Relaxed structures: KNaAu2Se2

One point defect at a time was put into KNaAu2Se2: Au-on-K antisite; Se-on-Au antisite; Na interstitial. The perfect cell has 24 atoms. Its lattice was held, and the atoms relaxed.

KNaAu2Se2 (Amm2), relaxed in PBEsol:
{"group": "Amm2", "cell": {"a": 6.356, "b": 6.141, "c": 8.37}, "sites": [["Au", "4c", 0.2443, 0, 0.377], ["K", "2a", 0, 0, 0.0029], ["Na", "2b", 0.5, 0, 0.6871], ["Se", "2a", 0, 0, 0.6018], ["Se", "2b", 0.5, 0, 0.1627]]}

KNaAu2Se2 (Amm2), relaxed in r2SCAN+D3(BJ)-ATM:
{"group": "Amm2", "cell": {"a": 6.464, "b": 6.136, "c": 8.105}, "sites": [["Au", "4c", 0.2482, 0, 0.3759], ["K", "2a", 0, 0, 0.0032], ["Na", "2b", 0.5, 0, 0.698], ["Se", "2a", 0, 0, 0.6033], ["Se", "2b", 0.5, 0, 0.1523]]}

A neutral Au-on-K antisite in KNaAu2Se2 (Amm2), 24-atom cell, relaxed in r2SCAN:
{"group": "Fmm2", "cell": {"a": 12.391, "b": 13.088, "c": 16.574}, "sites": [["Au", "4a", 0, 0, 0.0421], ["Au", "8c", 0, 0.1122, 0.6906], ["Au", "8c", 0, 0.1335, 0.1879], ["Au", "16e", 0.2286, 0.1234, 0.9343], ["K", "4a", 0, 0, 0.4957], ["K", "8d", 0.2496, 0, 0.749], ["Na", "8b", 0.25, 0.25, 0.0897], ["Na", "8c", 0, 0.2332, 0.8495], ["Se", "4a", 0, 0, 0.2919], ["Se", "4a", 0, 0, 0.8104], ["Se", "8b", 0.25, 0.25, 0.3285], ["Se", "8c", 0, 0.2351, 0.5818], ["Se", "8d", 0.1996, 0, 0.0427]]}

A neutral Au-on-K antisite in KNaAu2Se2 (Amm2), 24-atom cell, relaxed in PBEsol:
{"group": "Fmm2", "cell": {"a": 12.282, "b": 12.712, "c": 16.741}, "sites": [["Au", "4a", 0, 0, 0.0461], ["Au", "8c", 0, 0.1136, 0.6908], ["Au", "8c", 0, 0.1345, 0.188], ["Au", "16e", 0.2284, 0.1218, 0.9338], ["K", "4a", 0, 0, 0.4951], ["K", "8d", 0.2495, 0, 0.7486], ["Na", "8b", 0.25, 0.25, 0.0886], ["Na", "8c", 0, 0.235, 0.8499], ["Se", "4a", 0, 0, 0.2921], ["Se", "4a", 0, 0, 0.81], ["Se", "8b", 0.25, 0.25, 0.3286], ["Se", "8c", 0, 0.2353, 0.5806], ["Se", "8d", 0.2, 0, 0.0441]]}

A neutral Au-on-K antisite in KNaAu2Se2 (Amm2), 24-atom cell, relaxed in r2SCAN+D3(BJ)-ATM:
{"group": "Fmm2", "cell": {"a": 12.273, "b": 12.928, "c": 16.21}, "sites": [["Au", "4a", 0, 0, 0.041], ["Au", "8c", 0, 0.1132, 0.6912], ["Au", "8c", 0, 0.1347, 0.1887], ["Au", "16e", 0.2309, 0.1244, 0.9324], ["K", "4a", 0, 0, 0.4965], ["K", "8d", 0.2494, 0, 0.7472], ["Na", "8b", 0.25, 0.25, 0.0941], ["Na", "8c", 0, 0.2338, 0.8561], ["Se", "4a", 0, 0, 0.2951], ["Se", "4a", 0, 0, 0.8138], ["Se", "8b", 0.25, 0.25, 0.3221], ["Se", "8c", 0, 0.2352, 0.5781], ["Se", "8d", 0.2016, 0, 0.0432]]}

A neutral Se-on-Au antisite in KNaAu2Se2 (Amm2), 24-atom cell, spin-polarized, relaxed in r2SCAN:
24
Lattice="-6.544 6.1956 0 6.544 6.1956 0 0 -6.1956 -8.2871" pbc="T T T"
K 0.23 0 -8.17
Se -0.002 -3.098 -7.47
Se -0.002 3.098 -7.47
Se -3.096 0 -7.015
Se 3.365 0 -6.892
Na 3.289 3.028 -6.716
Na -3.255 3.168 -6.716
Se 1.554 6.196 -5.513
Au -1.456 0 -5.233
Au 1.73 0 -5.088
Au -1.642 6.196 -4.996
K 0.057 3.188 -4.118
K 0.057 9.203 -4.118
Se 0.049 0 -3.33
Se -0.32 6.196 -2.972
Na 2.855 6.196 -2.949
Se -3.282 3.037 -2.796
Se 3.262 3.158 -2.796
Na -3.202 6.196 -2.362
Au -1.614 3.127 -1.023
Au 1.615 3.103 -1.01
Au -1.614 9.264 -1.023
Au 1.615 9.288 -1.01
K 6.353 6.196 -0.034

A neutral Se-on-Au antisite in KNaAu2Se2 (Amm2), 24-atom cell, spin-polarized, relaxed in PBEsol:
24
Lattice="-6.3561 6.1411 0 6.3561 6.1411 0 0 -6.1411 -8.3704" pbc="T T T"
K 0.16 0 -8.234
Se 0.029 -3.085 -7.546
Se 0.029 3.085 -7.546
Se -3.108 0 -7.062
Se 3.288 0 -6.954
Na -3.149 3.082 -6.811
Na 3.207 3.059 -6.811
Se 1.347 6.141 -5.428
Au -1.472 0 -5.288
Au 1.69 0 -5.136
Au -1.559 6.141 -5.049
K 0.07 3.156 -4.177
K 0.07 9.127 -4.177
Se 0.018 0 -3.379
Se -0.301 6.141 -2.976
Na 2.833 6.141 -2.936
Se -3.159 3.024 -2.84
Se 3.197 3.117 -2.84
Na -3.166 6.141 -2.386
Au -1.524 3.106 -1.056
Au -1.524 9.176 -1.056
Au 1.581 3.076 -1.047
Au 1.581 9.206 -1.047
K 6.219 6.141 -0.049

A neutral Na interstitial in KNaAu2Se2 (Amm2), 24-atom cell, relaxed in r2SCAN:
25
Lattice="-6.544 6.1956 0 6.544 6.1956 0 0 -6.1956 -8.2871" pbc="T T T"
K 0.219 5.772 -8.201
Se 0.177 -3.551 -7.674
Na -3.474 1.895 -7.163
Se -0.263 2.547 -7.222
Se -3.14 -0.971 -6.995
Se 3.224 -0.667 -6.818
Na 3.657 2.302 -6.758
Au 1.571 0.207 -5.219
Au -1.895 0.121 -5.146
Au -1.627 6.072 -5.147
K 1.233 3.957 -4.748
Na -2.009 3.074 -4.628
Au -4.439 0.909 -4.501
K 0.086 -2.614 -4.171
Se -0.096 0.89 -3.561
Se -0.12 6.587 -3.334
Se 3.539 3.634 -2.782
Na -3.207 6.732 -2.612
Se -3.539 3.645 -2.36
Na 3.629 6.582 -2.093
Au 1.763 3.077 -1.202
Au -1.621 3.048 -1
Au -1.586 9.272 -0.908
Au 1.441 9.114 -0.664
K -0.066 5.812 -0.031

A neutral Na interstitial in KNaAu2Se2 (Amm2), 24-atom cell, relaxed in PBEsol:
25
Lattice="-6.3561 6.1411 0 6.3561 6.1411 0 0 -6.1411 -8.3704" pbc="T T T"
K 0.094 5.717 -8.219
Se 0.281 -3.539 -7.68
Na -3.231 1.736 -7.411
Se -0.212 2.47 -7.336
Se -3.117 -1.006 -6.806
Se 3.114 -0.761 -6.816
Na 3.507 2.217 -6.822
Au 1.489 0.159 -5.234
Au -1.653 0.123 -5.139
Au -1.59 6.025 -5.149
Au -4.355 0.645 -4.903
Na -2.328 3.079 -4.825
K 1.017 3.74 -4.642
K 0.152 -2.626 -4.188
Se -0.019 0.925 -3.467
Se -0.024 6.593 -3.411
Se 3.47 3.783 -2.795
Na -3.171 6.834 -2.71
Se -3.311 3.771 -2.308
Na 3.327 6.736 -2.296
Au 1.773 3.14 -1.17
Au -1.461 2.982 -0.968
Au -1.48 9.197 -0.974
Au 1.46 9.095 -0.688
K -0.088 5.73 -0.036

A neutral Na interstitial in KNaAu2Se2 (Amm2), 24-atom cell, relaxed in r2SCAN+D3(BJ)-ATM:
25
Lattice="-6.4641 6.1363 0 6.4641 6.1363 0 0 -6.1363 -8.1051" pbc="T T T"
Se 0.108 -3.544 -7.469
Se -0.271 2.5 -7.024
Se -3.091 -0.881 -6.945
Na -3.472 2.007 -6.912
Se 3.192 -0.649 -6.811
Na 3.613 2.324 -6.547
Au 1.59 0.187 -5.137
Au -1.616 6.004 -5.096
Au -1.873 0.118 -5.023
K 1.267 4.05 -4.75
Na -1.781 3.018 -4.408
Au -4.35 0.985 -4.263
K 0.034 -2.594 -4.117
Se -0.038 0.814 -3.425
Se -0.164 6.501 -3.237
Se 3.463 3.551 -2.773
Na -3.148 6.631 -2.469
Se -3.557 3.624 -2.394
Na 3.565 6.413 -1.868
Au 1.668 3.002 -1.212
Au -1.657 3.037 -1.007
Au -1.582 9.152 -0.901
Au 1.426 8.991 -0.647
K 0.246 11.857 -0.056
K -0.038 5.742 -0.036
